Relaxed structures: Cu2FeSnS4

Films of Cu2FeSnS4 with (100) faces were cut to different thicknesses. Each has the bulk's composition, and bare surfaces. The in-plane lattice was held at the bulk's, and all atoms relaxed.

Cu2FeSnS4 (I-42m), spin-polarized, not the ground state, relaxed in PBEsol (our DFT code):
{"group": "I-42m", "cell": {"a": 5.383, "c": 10.493}, "sites": [["Cu", "4d", 0, 0.5, 0.25], ["Fe", "2a", 0, 0, 0], ["S", "8i", 0.23, 0.23, 0.8666], ["Sn", "2b", 0, 0, 0.5]]}

Cu2FeSnS4 (I-42m), spin-polarized, not the ground state, relaxed in LDA (SIESTA):
{"group": "I-42m", "cell": {"a": 5.366, "c": 10.386}, "sites": [["Cu", "4d", 0, 0.5, 0.25], ["Fe", "2a", 0, 0, 0], ["S", "8i", 0.2255, 0.2255, 0.8661], ["Sn", "2b", 0, 0, 0.5]]}

The (100) surface of Cu2FeSnS4 (I-42m), 5.4 Å film, spin-polarized, not the ground state, relaxed in PBEsol (our DFT code):
16
Lattice="5.383 0 0 0 10.4947 0 0 0 18.1678" pbc="T T F"
S 1.761 3.826 6.541
S 3.622 6.669 6.541
Sn 2.692 0 7.433
Fe 2.692 5.247 7.761
Cu 0.549 3.288 8.233
Cu 4.834 7.207 8.233
S 1.31 1.343 9.094
S 4.002 3.904 9.074
S 1.381 6.59 9.074
S 4.073 9.152 9.094
Cu 3.241 1.96 9.935
Cu 2.142 8.535 9.935
Fe 0 0 10.407
Sn 0 5.247 10.734
S 4.452 1.422 11.626
S 0.931 9.073 11.626

The (100) surface of Cu2FeSnS4 (I-42m), 5.4 Å film, spin-polarized, not the ground state, relaxed in r2SCAN (our DFT code):
16
Lattice="5.4474 0 0 0 10.6274 0 0 0 18.1678" pbc="T T F"
S 1.74 3.807 6.521
S 3.708 6.821 6.521
Sn 2.724 0 7.326
Fe 2.724 5.314 7.672
Cu 0.472 3.235 8.171
Cu 4.976 7.393 8.171
S 1.359 1.314 9.025
S 4.088 9.313 9.025
S 4.083 4 9.143
S 1.365 6.628 9.143
Cu 3.196 2.079 9.997
Cu 2.252 8.549 9.997
Fe 0 0 10.495
Sn 0 5.314 10.842
S 4.463 1.507 11.647
S 0.984 9.12 11.647

The (100) surface of Cu2FeSnS4 (I-42m), 5.4 Å film, spin-polarized, not the ground state, relaxed in LDA (SIESTA):
16
Lattice="5.3673 0 0 0 10.3794 0 0 0 18.1678" pbc="T T F"
S 1.805 3.752 6.548
S 3.563 6.627 6.548
Sn 2.684 0 7.428
Fe 2.684 5.19 7.767
Cu 0.578 3.291 8.267
Cu 4.789 7.088 8.267
S 3.97 3.868 9.05
S 1.398 6.511 9.05
S 1.286 1.321 9.118
S 4.081 9.058 9.118
Cu 3.262 1.899 9.901
Cu 2.105 8.481 9.901
Fe 0 0 10.401
Sn 0 5.19 10.739
S 4.488 1.438 11.62
S 0.879 8.942 11.62

The (100) surface of Cu2FeSnS4 (I-42m), 8.1 Å film, spin-polarized, not the ground state, relaxed in PBEsol (our DFT code):
24
Lattice="5.383 0 0 0 10.4947 0 0 0 20.8588" pbc="T T F"
S 1.849 3.623 6.549
S 3.534 6.872 6.549
Sn 2.692 0 7.519
Fe 2.692 5.247 7.642
Cu 0.475 3.087 8.111
Cu 4.908 7.408 8.111
S 3.968 3.839 8.988
S 1.415 6.656 8.988
S 1.291 1.305 9.202
S 4.093 9.19 9.202
Fe 0 0 10.429
Cu 2.692 2.584 10.429
Sn 0 5.247 10.429
Cu 2.692 7.911 10.429
S 4.093 1.305 11.657
S 1.291 9.19 11.657
S 1.415 3.839 11.871
S 3.968 6.656 11.871
Cu 4.908 3.087 12.748
Cu 0.475 7.408 12.748
Fe 2.692 5.247 13.216
Sn 2.692 0 13.34
S 3.534 3.623 14.31
S 1.849 6.872 14.31

The (100) surface of Cu2FeSnS4 (I-42m), 8.1 Å film, spin-polarized, not the ground state, relaxed in r2SCAN (our DFT code):
24
Lattice="5.4474 0 0 0 10.6274 0 0 0 20.8588" pbc="T T F"
S 1.803 3.669 6.456
S 3.644 6.959 6.456
Sn 2.724 0 7.46
Fe 2.724 5.314 7.538
Cu 0.451 3.112 8.039
Cu 4.997 7.515 8.039
S 4.043 3.903 9.009
S 1.405 6.724 9.009
S 1.327 1.319 9.146
S 4.12 9.308 9.146
Fe 0 0 10.429
Cu 2.724 2.614 10.429
Sn 0 5.314 10.429
Cu 2.724 8.013 10.429
S 4.12 1.319 11.713
S 1.327 9.308 11.713
S 1.405 3.903 11.85
S 4.043 6.724 11.85
Cu 4.997 3.112 12.82
Cu 0.451 7.515 12.82
Fe 2.724 5.314 13.321
Sn 2.724 0 13.399
S 3.644 3.669 14.403
S 1.803 6.959 14.403

The (100) surface of Cu2FeSnS4 (I-42m), 8.1 Å film, spin-polarized, not the ground state, relaxed in LDA (SIESTA):
24
Lattice="5.3673 0 0 0 10.3794 0 0 0 20.8588" pbc="T T F"
S 1.899 3.541 6.592
S 3.468 6.838 6.592
Sn 2.684 0 7.508
Fe 2.684 5.19 7.665
Cu 0.459 3.054 8.125
Cu 4.908 7.325 8.125
S 3.926 3.801 8.969
S 1.441 6.579 8.969
S 1.271 1.283 9.217
S 4.096 9.097 9.217
Fe 0 0 10.429
Cu 2.684 2.55 10.429
Sn 0 5.19 10.429
Cu 2.684 7.829 10.429
S 4.096 1.283 11.642
S 1.271 9.097 11.642
S 1.441 3.801 11.89
S 3.926 6.579 11.89
Cu 4.908 3.054 12.734
Cu 0.459 7.325 12.734
Fe 2.684 5.19 13.194
Sn 2.684 0 13.351
S 3.468 3.541 14.267
S 1.899 6.838 14.267

The (100) surface of Cu2FeSnS4 (I-42m), 10.8 Å film, spin-polarized, not the ground state, relaxed in PBEsol (our DFT code):
32
Lattice="5.383 0 0 0 10.4947 0 0 0 23.5498" pbc="T T F"
S 1.874 3.631 6.558
S 3.509 6.864 6.558
Sn 2.692 0 7.486
Fe 2.692 5.247 7.665
Cu 0.516 3.096 8.138
Cu 4.867 7.398 8.138
S 4.008 3.869 8.987
S 1.375 6.626 8.987
S 1.329 1.295 9.197
S 4.054 9.2 9.197
Fe 0 0 10.434
Cu 2.739 2.604 10.394
Cu 2.644 7.891 10.394
Sn 0 5.247 10.516
S 4.207 1.426 11.653
S 1.176 9.069 11.653
S 1.516 3.822 11.897
S 3.867 6.673 11.897
Sn 2.692 0 13.034
Fe 2.692 5.247 13.116
Cu 0.047 2.643 13.156
Cu 5.336 7.852 13.156
S 4.021 3.952 14.353
S 1.362 6.543 14.353
S 1.317 1.378 14.562
S 4.066 9.116 14.562
Cu 3.207 2.151 15.412
Cu 2.176 8.344 15.412
Fe 0 0 15.884
Sn 0 5.247 16.063
S 4.565 1.616 16.992
S 0.818 8.878 16.992

The (100) surface of Cu2FeSnS4 (I-42m), 10.8 Å film, spin-polarized, not the ground state, relaxed in r2SCAN (our DFT code):
32
Lattice="5.4474 0 0 0 10.6274 0 0 0 23.5498" pbc="T T F"
S 1.813 3.693 6.456
S 3.635 6.934 6.456
Sn 2.724 0 7.402
Fe 2.724 5.314 7.549
Cu 0.486 3.103 8.052
Cu 4.961 7.524 8.052
S 4.072 3.915 8.993
S 1.376 6.712 8.993
S 1.372 1.304 9.109
S 4.076 9.323 9.109
Fe 0 0 10.42
Cu 2.758 2.616 10.379
Cu 2.69 8.011 10.379
Sn 0 5.314 10.46
S 4.187 1.423 11.716
S 1.26 9.205 11.716
S 1.463 3.891 11.834
S 3.984 6.736 11.834
Sn 2.724 0 13.09
Fe 2.724 5.314 13.13
Cu 0.034 2.698 13.171
Cu 5.413 7.93 13.171
S 4.095 4.01 14.44
S 1.352 6.618 14.44
S 1.348 1.399 14.556
S 4.1 9.229 14.556
Cu 3.21 2.21 15.498
Cu 2.237 8.417 15.498
Fe 0 0 16.001
Sn 0 5.314 16.147
S 4.537 1.621 17.094
S 0.911 9.007 17.094

The (100) surface of Cu2FeSnS4 (I-42m), 10.8 Å film, spin-polarized, not the ground state, relaxed in LDA (SIESTA):
32
Lattice="5.3673 0 0 0 10.3794 0 0 0 23.5498" pbc="T T F"
S 1.943 3.538 6.601
S 3.424 6.842 6.601
Sn 2.684 0 7.482
Fe 2.684 5.19 7.691
Cu 0.52 3.084 8.162
Cu 4.847 7.296 8.162
S 3.986 3.85 8.981
S 1.381 6.53 8.981
S 1.312 1.276 9.221
S 4.056 9.104 9.221
Fe 0 0 10.433
Cu 2.738 2.581 10.383
Cu 2.629 7.799 10.383
Sn 0 5.19 10.561
S 4.233 1.429 11.624
S 1.134 8.951 11.624
S 1.549 3.761 11.926
S 3.818 6.618 11.926
Sn 2.684 0 12.989
Fe 2.684 5.19 13.117
Cu 0.055 2.609 13.166
Cu 5.313 7.77 13.166
S 3.995 3.914 14.328
S 1.372 6.465 14.328
S 1.302 1.34 14.569
S 4.065 9.04 14.569
Cu 3.204 2.106 15.388
Cu 2.163 8.274 15.388
Fe 0 0 15.859
Sn 0 5.19 16.068
S 4.627 1.652 16.949
S 0.74 8.727 16.949

The (100) surface of Cu2FeSnS4 (I-42m), 13.5 Å film, spin-polarized, not the ground state, relaxed in PBEsol (our DFT code):
40
Lattice="5.383 0 0 0 10.4947 0 0 0 26.2408" pbc="T T F"
S 1.873 3.631 6.55
S 3.51 6.864 6.55
Sn 2.692 0 7.487
Fe 2.692 5.247 7.662
Cu 0.505 3.097 8.121
Cu 4.878 7.398 8.121
S 4.001 3.858 8.99
S 1.382 6.637 8.99
S 1.311 1.295 9.184
S 4.072 9.199 9.184
Fe 0 0 10.44
Cu 2.716 2.595 10.393
Cu 2.667 7.9 10.393
Sn 0 5.247 10.488
S 4.164 1.4 11.655
S 1.219 9.095 11.655
S 1.477 3.827 11.88
S 3.906 6.668 11.88
Sn 2.692 0 13.12
Cu 0 2.621 13.12
Fe 2.692 5.247 13.12
Cu 0 7.874 13.12
S 3.906 3.827 14.36
S 1.477 6.668 14.36
S 1.219 1.4 14.586
S 4.164 9.095 14.586
Fe 0 0 15.8
Cu 2.667 2.595 15.847
Sn 0 5.247 15.753
Cu 2.716 7.9 15.847
S 4.072 1.295 17.057
S 1.311 9.199 17.057
S 1.382 3.858 17.251
S 4.001 6.637 17.251
Cu 4.878 3.097 18.12
Cu 0.505 7.398 18.12
Fe 2.692 5.247 18.579
Sn 2.692 0 18.754
S 3.51 3.631 19.69
S 1.873 6.864 19.69

The (100) surface of Cu2FeSnS4 (I-42m), 13.5 Å film, spin-polarized, not the ground state, relaxed in r2SCAN (our DFT code):
40
Lattice="5.4474 0 0 0 10.6274 0 0 0 26.2408" pbc="T T F"
S 1.812 3.693 6.436
S 3.636 6.934 6.436
Sn 2.724 0 7.39
Fe 2.724 5.314 7.531
Cu 0.479 3.108 8.028
Cu 4.968 7.52 8.028
S 4.067 3.911 8.982
S 1.38 6.716 8.982
S 1.358 1.305 9.089
S 4.09 9.322 9.089
Fe 0 0 10.406
Cu 2.741 2.615 10.36
Sn 0 5.314 10.432
Cu 2.707 8.012 10.36
S 4.156 1.406 11.694
S 1.292 9.222 11.694
S 1.443 3.894 11.818
S 4.005 6.733 11.818
Sn 2.724 0 13.12
Cu 0 2.658 13.12
Fe 2.724 5.314 13.12
Cu 0 7.969 13.12
S 4.005 3.894 14.423
S 1.443 6.733 14.423
S 1.292 1.406 14.547
S 4.156 9.222 14.547
Fe 0 0 15.834
Sn 0 5.314 15.809
Cu 2.707 2.615 15.881
Cu 2.741 8.012 15.881
S 4.09 1.305 17.152
S 1.358 9.322 17.152
S 1.38 3.911 17.259
S 4.067 6.716 17.259
Cu 4.968 3.108 18.213
Cu 0.479 7.52 18.213
Fe 2.724 5.314 18.71
Sn 2.724 0 18.851
S 3.636 3.693 19.805
S 1.812 6.934 19.805

The (100) surface of Cu2FeSnS4 (I-42m), 13.5 Å film, spin-polarized, not the ground state, relaxed in LDA (SIESTA):
40
Lattice="5.3673 0 0 0 10.3794 0 0 0 26.2408" pbc="T T F"
S 1.95 3.535 6.599
S 3.417 6.844 6.599
Sn 2.684 0 7.484
Fe 2.684 5.19 7.695
Cu 0.512 3.088 8.146
Cu 4.856 7.292 8.146
S 3.978 3.832 8.989
S 1.39 6.548 8.989
S 1.292 1.278 9.209
S 4.075 9.102 9.209
Fe 0 0 10.437
Cu 2.714 2.567 10.392
Cu 2.653 7.812 10.392
Sn 0 5.19 10.528
S 4.179 1.387 11.631
S 1.188 8.992 11.631
S 1.503 3.768 11.909
S 3.865 6.611 11.909
Sn 2.684 0 13.12
Cu 0 2.589 13.12
Fe 2.684 5.19 13.12
Cu 0 7.791 13.12
S 3.865 3.768 14.332
S 1.503 6.611 14.332
S 1.188 1.387 14.609
S 4.179 8.992 14.609
Sn 0 5.19 15.713
Fe 0 0 15.804
Cu 2.653 2.567 15.849
Cu 2.714 7.812 15.849
S 4.075 1.278 17.032
S 1.292 9.102 17.032
S 1.39 3.832 17.252
S 3.978 6.548 17.252
Cu 4.856 3.088 18.095
Cu 0.512 7.292 18.095
Fe 2.684 5.19 18.546
Sn 2.684 0 18.757
S 3.417 3.535 19.642
S 1.95 6.844 19.642
